Relaxed structures: TiCr3C2Si2

In TiCr3C2Si2, one C atom in 8 (next to 3 Cr and 3 Ti) was replaced by N, Cl or Ge. All runs used one cell of 32 atoms, in which the atoms and the lattice relaxed.

TiCr3C2Si2 (P3m1), spin-polarized, relaxed in PBEsol:
{"group": "P3m1", "cell": {"a": 2.895, "c": 11.935}, "sites": [["C", "1b", "1/3", "2/3", 0.0029], ["C", "1b", "1/3", "2/3", 0.4885], ["Cr", "1a", 0, 0, 0.9147], ["Cr", "1c", "2/3", "1/3", 0.0883], ["Cr", "1c", "2/3", "1/3", 0.404], ["Si", "1a", 0, 0, 0.2465], ["Si", "1c", "2/3", "1/3", 0.7636], ["Ti", "1a", 0, 0, 0.5914]]}

N substituting for C (next to 3 Cr and 3 Ti) in TiCr3C2Si2 (P3m1), 1 in 8, spin-polarized, relaxed in PBEsol:
{"group": "P3m1", "cell": {"a": 5.784, "c": 11.936}, "sites": [["C", "1a", 0, 0, 0.0028], ["C", "3d", 0.0002, 0.5001, 0.0026], ["C", "3d", 0.5, 0.0001, 0.4888], ["Cr", "1b", "1/3", "2/3", 0.9137], ["Cr", "1c", "2/3", "1/3", 0.0879], ["Cr", "1c", "2/3", "1/3", 0.404], ["Cr", "3d", 0.1663, 0.3325, 0.4054], ["Cr", "3d", 0.1667, 0.3334, 0.0881], ["Cr", "3d", 0.3332, 0.1666, 0.9142], ["N", "1a", 0, 0, 0.49], ["Si", "1b", "1/3", "2/3", 0.2472], ["Si", "1c", "2/3", "1/3", 0.7628], ["Si", "3d", 0.1659, 0.3318, 0.7632], ["Si", "3d", 0.3323, 0.1661, 0.2464], ["Ti", "1b", "1/3", "2/3", 0.5928], ["Ti", "3d", 0.332, 0.166, 0.5908]]}

Cl substituting for C (next to 3 Cr and 3 Ti) in TiCr3C2Si2 (P3m1), 1 in 8, spin-polarized, relaxed in PBEsol:
{"group": "P3m1", "cell": {"a": 5.847, "c": 12.041}, "sites": [["C", "1a", 0, 0, 0.0042], ["C", "3d", 0.0006, 0.5003, 0.0031], ["C", "3d", 0.5012, 0.0024, 0.4915], ["Cl", "1a", 0, 0, 0.4724], ["Cr", "1b", "1/3", "2/3", 0.9191], ["Cr", "1c", "2/3", "1/3", 0.0836], ["Cr", "1c", "2/3", "1/3", 0.4077], ["Cr", "3d", 0.1656, 0.3313, 0.0886], ["Cr", "3d", 0.194, 0.3881, 0.392], ["Cr", "3d", 0.3293, 0.1647, 0.9172], ["Si", "1b", "1/3", "2/3", 0.2343], ["Si", "1c", "2/3", "1/3", 0.7693], ["Si", "3d", 0.1694, 0.3388, 0.7666], ["Si", "3d", 0.3483, 0.1741, 0.2436], ["Ti", "1b", "1/3", "2/3", 0.5943], ["Ti", "3d", 0.348, 0.174, 0.6023]]}

Ge substituting for C (next to 3 Cr and 3 Ti) in TiCr3C2Si2 (P3m1), 1 in 8, spin-polarized, relaxed in PBEsol:
{"group": "P3m1", "cell": {"a": 5.923, "c": 11.877}, "sites": [["C", "1a", 0, 0, 0.0051], ["C", "3d", 0.0005, 0.5002, 0.0035], ["C", "3d", 0.0006, 0.5003, 0.4905], ["Cr", "1b", "1/3", "2/3", 0.9201], ["Cr", "1c", "2/3", "1/3", 0.0826], ["Cr", "1c", "2/3", "1/3", 0.4091], ["Cr", "3d", 0.1658, 0.3316, 0.0895], ["Cr", "3d", 0.1952, 0.3904, 0.3907], ["Cr", "3d", 0.3276, 0.1638, 0.9181], ["Ge", "1a", 0, 0, 0.4707], ["Si", "1b", "1/3", "2/3", 0.232], ["Si", "1c", "2/3", "1/3", 0.77], ["Si", "3d", 0.1704, 0.3408, 0.7673], ["Si", "3d", 0.3527, 0.1763, 0.2443], ["Ti", "1b", "1/3", "2/3", 0.5929], ["Ti", "3d", 0.3487, 0.1744, 0.6019]]}
